Crystal record: SrAl2ZrO6 (R32)

The starting structure is that of LaAlO3 (R-3c), with La replaced by equal parts of Sr and Zr in one ordered arrangement.

Structure relaxed by PBEsol in the program Quantum ESPRESSO. Also run on that structure: G0W0@PBE (VASP) and LAK (VASP). Relaxed separately: the machine-learned potential MACE-MPA-0.

Computing times, on virtual CPUs of a shared server
Method | k-points | One run
PBEsol (Quantum ESPRESSO) | 6×6×6 | 2.8 min on 2 CPUs
LAK (VASP) | 6×6×6 | not given
HSE06@PBE (GPAW) | 3×3×3 | not given
G0W0@PBE (VASP) | 3×3×3 | not given
MACE-MPA-0 | n/a | under 1 s on 1 CPU
One run is the wall time to compute the 10-atom cell from scratch, at fixed geometry with those k-points, plus any analysis of its bands, orbitals and charges, which differs between methods.

A machine-learned potential finds that this structure, once disturbed, distorts and gains at least 57 meV per atom. The G0W0@PBE gap is rough, as its k-mesh is coarse. In PBEsol, the conduction edge lies off the points of symmetry and was only roughly located, which at times puts the electron mass 10% or more off.

Property | Method and value
Band gap (eV) | PBEsol gives 3.58, G0W0@PBE gives 5.32, LAK gives 4.12
Formation energy (eV/atom) | PBEsol gives −3.109, MACE-MPA-0 gives −3.126
Volume per atom (Å³) | PBEsol gives 10.12, MACE-MPA-0 gives 10.53
Harmonic-mean electron mass (m_e) | PBEsol gives 1.433

In PBEsol the gap is nearly direct; the valence edge is mainly O p; the conduction edge is mainly Zr d.

At 0 K, MACE-MPA-0 finds it unstable, with imaginary vibration at the zone centre (down to 236i cm⁻¹).

The crystal is trigonal (R32). Its primitive cell in fractional coordinates:
a, b, c = 5.212, 5.212, 5.212 Å; α, β, γ = 60.49°, 60.49°, 60.49°
O 0.5519 0 0.4481
O 0 0.4481 0.5519
O 0.4481 0.5519 0
O 0.8928 0.5 0.1072
O 0.1072 0.8928 0.5
O 0.5 0.1072 0.8928
Al 0.7472 0.7472 0.7472
Al 0.2528 0.2528 0.2528
Sr 0 0 0
Zr 0.5 0.5 0.5

Sr has 3 O at 2.35 Å; Zr has 3 O at 2.06 Å; Al has 6 O at 1.85 to 1.95 Å.